Relaxed structures: ScTaB4

One point defect at a time was put into strained ScTaB4: Sc vacancy; Sc-on-Ta antisite. The perfect cell has 24 atoms. Its lattice was held, and the atoms relaxed.

ScTaB4 (Pmmm), under -1.5% of biaxial strain in the (001) plane ({10-10} on the underlying hexagonal axes), relaxed in PBE (GPAW):
{"group": "Pmmm", "cell": {"a": 3.053, "b": 3.344, "c": 5.401}, "sites": [["B", "2r", 0, 0.5, 0.3323], ["B", "2t", 0.5, 0.5, 0.166], ["Sc", "1d", 0.5, 0, 0.5], ["Ta", "1a", 0, 0, 0]]}

A neutral Sc vacancy in ScTaB4 (Pmmm), under -1.5% of biaxial strain in the (001) plane ({10-10} on the underlying hexagonal axes), 24-atom cell, relaxed in PBE (GPAW):
{"group": "Fmmm", "cell": {"a": 6.688, "b": 10.802, "c": 12.212}, "sites": [["B", "16k", 0.25, 0.1671, 0.25], ["B", "16o", 0.2455, 0.1659, 0], ["B", "32p", 0.2489, 0.0839, 0.1241], ["Sc", "4b", 0, 0, 0.5], ["Sc", "8i", 0, 0, 0.2472], ["Ta", "16m", 0, 0.25, 0.1235]]}

A neutral Sc-on-Ta antisite in ScTaB4 (Pmmm), under -1.5% of biaxial strain in the (001) plane ({10-10} on the underlying hexagonal axes), 24-atom cell, relaxed in PBE (GPAW):
{"group": "Fmmm", "cell": {"a": 6.688, "b": 10.802, "c": 12.212}, "sites": [["B", "16k", 0.25, 0.1657, 0.25], ["B", "16o", 0.2491, 0.166, 0.5], ["B", "32p", 0.2498, 0.0827, 0.3748], ["Sc", "4a", 0, 0, 0], ["Sc", "16m", 0, 0.2498, 0.3751], ["Ta", "4b", 0, 0, 0.5], ["Ta", "8i", 0, 0, 0.2499]]}
